Relaxed structures: Cs3SbBr6

In Cs3SbBr6, every Cs atom was replaced by K, Rb or Tl. Each began in the structure of Cs3SbBr6, and the atoms and the lattice relaxed within its symmetry.

Cs3SbBr6 (Fm-3m), unstable to distortion according to a learned potential, relaxed in revTPSS (VASP):
{"group": "Fm-3m", "cell": {"a": 12.428}, "sites": [["Br", "24e", 0, 0, 0.2256], ["Cs", "4b", 0, 0, 0.5], ["Cs", "8c", 0.25, 0.25, 0.25], ["Sb", "4a", 0, 0, 0]]}

Cs3SbBr6 (Fm-3m), unstable to distortion according to a learned potential, relaxed in WC (SIESTA):
{"group": "Fm-3m", "cell": {"a": 12.025}, "sites": [["Br", "24e", 0, 0, 0.2309], ["Cs", "4b", 0, 0, 0.5], ["Cs", "8c", 0.25, 0.25, 0.25], ["Sb", "4a", 0, 0, 0]]}

K3SbBr6 (Fm-3m), unstable to distortion according to a learned potential, relaxed in r2SCAN (VASP):
{"group": "Fm-3m", "cell": {"a": 11.71}, "sites": [["Br", "24e", 0, 0, 0.2376], ["K", "4b", 0, 0, 0.5], ["K", "8c", 0.25, 0.25, 0.25], ["Sb", "4a", 0, 0, 0]]}

K3SbBr6 (Fm-3m), unstable to distortion according to a learned potential, relaxed in PBEsol (Quantum ESPRESSO):
{"group": "Fm-3m", "cell": {"a": 11.599}, "sites": [["Br", "24e", 0, 0, 0.2385], ["K", "4b", 0, 0, 0.5], ["K", "8c", 0.25, 0.25, 0.25], ["Sb", "4a", 0, 0, 0]]}

K3SbBr6 (Fm-3m), unstable to distortion according to a learned potential, relaxed in revTPSS (VASP):
{"group": "Fm-3m", "cell": {"a": 11.828}, "sites": [["Br", "24e", 0, 0, 0.236], ["K", "4b", 0, 0, 0.5], ["K", "8c", 0.25, 0.25, 0.25], ["Sb", "4a", 0, 0, 0]]}

K3SbBr6 (Fm-3m), unstable to distortion according to a learned potential, relaxed in WC (SIESTA):
{"group": "Fm-3m", "cell": {"a": 11.532}, "sites": [["Br", "24e", 0, 0, 0.2402], ["K", "4b", 0, 0, 0.5], ["K", "8c", 0.25, 0.25, 0.25], ["Sb", "4a", 0, 0, 0]]}

Rb3SbBr6 (Fm-3m), unstable to distortion according to a learned potential, relaxed in r2SCAN (VASP):
{"group": "Fm-3m", "cell": {"a": 11.978}, "sites": [["Br", "24e", 0, 0, 0.2327], ["Rb", "4b", 0, 0, 0.5], ["Rb", "8c", 0.25, 0.25, 0.25], ["Sb", "4a", 0, 0, 0]]}

Rb3SbBr6 (Fm-3m), unstable to distortion according to a learned potential, relaxed in PBEsol (Quantum ESPRESSO):
{"group": "Fm-3m", "cell": {"a": 11.868}, "sites": [["Br", "24e", 0, 0, 0.2337], ["Rb", "4b", 0, 0, 0.5], ["Rb", "8c", 0.25, 0.25, 0.25], ["Sb", "4a", 0, 0, 0]]}

Rb3SbBr6 (Fm-3m), unstable to distortion according to a learned potential, relaxed in revTPSS (VASP):
{"group": "Fm-3m", "cell": {"a": 12.1}, "sites": [["Br", "24e", 0, 0, 0.2312], ["Rb", "4b", 0, 0, 0.5], ["Rb", "8c", 0.25, 0.25, 0.25], ["Sb", "4a", 0, 0, 0]]}

Rb3SbBr6 (Fm-3m), unstable to distortion according to a learned potential, relaxed in WC (SIESTA):
{"group": "Fm-3m", "cell": {"a": 11.765}, "sites": [["Br", "24e", 0, 0, 0.2357], ["Rb", "4b", 0, 0, 0.5], ["Rb", "8c", 0.25, 0.25, 0.25], ["Sb", "4a", 0, 0, 0]]}

Tl3SbBr6 (Fm-3m), unstable to distortion according to a learned potential, relaxed in PBEsol (Quantum ESPRESSO):
{"group": "Fm-3m", "cell": {"a": 11.51}, "sites": [["Br", "24e", 0, 0, 0.2399], ["Sb", "4a", 0, 0, 0], ["Tl", "4b", 0, 0, 0.5], ["Tl", "8c", 0.25, 0.25, 0.25]]}

Tl3SbBr6 (Fm-3m), unstable to distortion according to a learned potential, relaxed in revTPSS (VASP):
{"group": "Fm-3m", "cell": {"a": 11.725}, "sites": [["Br", "24e", 0, 0, 0.2376], ["Sb", "4a", 0, 0, 0], ["Tl", "4b", 0, 0, 0.5], ["Tl", "8c", 0.25, 0.25, 0.25]]}

Tl3SbBr6 (Fm-3m), unstable to distortion according to a learned potential, relaxed in WC (SIESTA):
{"group": "Fm-3m", "cell": {"a": 11.442}, "sites": [["Br", "24e", 0, 0, 0.2412], ["Sb", "4a", 0, 0, 0], ["Tl", "4b", 0, 0, 0.5], ["Tl", "8c", 0.25, 0.25, 0.25]]}

Tl3SbBr6 (Fm-3m), held on the lattice of Cs3SbBr6, relaxed in r2SCAN (VASP):
{"group": "Fm-3m", "cell": {"a": 12.316}, "sites": [["Br", "24e", 0, 0, 0.2307], ["Sb", "4a", 0, 0, 0], ["Tl", "4b", 0, 0, 0.5], ["Tl", "8c", 0.25, 0.25, 0.25]]}

Tl3SbBr6 (Fm-3m), held on the lattice of Cs3SbBr6, relaxed in PBEsol (Quantum ESPRESSO):
{"group": "Fm-3m", "cell": {"a": 12.161}, "sites": [["Br", "24e", 0, 0, 0.2325], ["Sb", "4a", 0, 0, 0], ["Tl", "4b", 0, 0, 0.5], ["Tl", "8c", 0.25, 0.25, 0.25]]}

Tl3SbBr6 (Fm-3m), held on the lattice of Cs3SbBr6, relaxed in revTPSS (VASP):
{"group": "Fm-3m", "cell": {"a": 12.43}, "sites": [["Br", "24e", 0, 0, 0.2291], ["Sb", "4a", 0, 0, 0], ["Tl", "4b", 0, 0, 0.5], ["Tl", "8c", 0.25, 0.25, 0.25]]}

Tl3SbBr6 (Fm-3m), held on the lattice of Cs3SbBr6, relaxed in WC (SIESTA):
{"group": "Fm-3m", "cell": {"a": 12.025}, "sites": [["Br", "24e", 0, 0, 0.2354], ["Sb", "4a", 0, 0, 0], ["Tl", "4b", 0, 0, 0.5], ["Tl", "8c", 0.25, 0.25, 0.25]]}
